Tetragonal RbTaAs2 from first principles

This crystal was derived from KTaN2 (I-42d) by replacing N by As, then replacing K by Rb.

Method
HSE06: hybrid DFT (our DFT code), gave the structure
r2SCAN: meta-GGA DFT (our DFT code), relaxed for itself
PET-MAD-S 1.6: machine-learned potential, relaxed for itself
rSCAN: meta-GGA DFT (VASP), relaxed for itself

Computing times, on virtual CPUs of a shared AMD EPYC server
Method | k-points | One run
HSE06 (our DFT code) | 5×5×5 | 65 s on 6 CPUs
r2SCAN (our DFT code) | 5×5×5 | 62 s on 1 CPU
rSCAN (VASP) | 5×5×5 | not given
TASK (VASP) | 5×5×5 | not given
HSEsol (VASP) | 3×3×3 | not given
PET-MAD-S 1.6 | n/a | under 1 s on 1 CPU
One run is the wall time to compute the 8-atom cell from scratch, at fixed geometry with those k-points, plus any analysis of its bands, orbitals and charges, which differs between methods. Semilocal runs correct the energies, forces and stresses of HSEsol (VASP) for a coarse k-mesh, and a single run's time leaves them out.

Properties
Property | HSE06 | r2SCAN | PET-MAD-S 1.6 | rSCAN
Band gap (eV) | 0.68 | 0.57 | n/a | 0.53
Formation energy (eV/atom) | −0.268 | −0.347 | −0.355 | −0.338
Volume per atom (Å³) | 36.13 | 35.64 | 35.09 | 35.82
Harmonic-mean electron mass (m_e) | n/a | 0.541 | n/a | 0.523
Harmonic-mean hole mass (m_e) | n/a | 0.36 | n/a | 0.34
Highest TO phonon at Γ (cm⁻¹) | 313 | 308 | 344 | n/a

In HSE06 the gap is indirect. PBEsol in our DFT code disagrees on the formation energy, giving −0.109 eV/atom. Local-orbital PBEsol in the program SIESTA disagrees on the formation energy, giving −0.120 eV/atom.

Stability
At 0 K, HSE06 finds no imaginary vibration at the zone centre, though PBEsol in our DFT code finds a vibration that is very soft or unstable.

Structure
The crystal is tetragonal, I-42d (No. 122), with a = 7.315 Å, c = 10.804 Å. Its sites are As 8d (1/4, 0.119, 0.3750); Rb 4a (0, 0, 0); Ta 4b (0, 0, 1/2). Rb has 4 As at 3.59 Å; Ta has 4 As at 2.44 Å.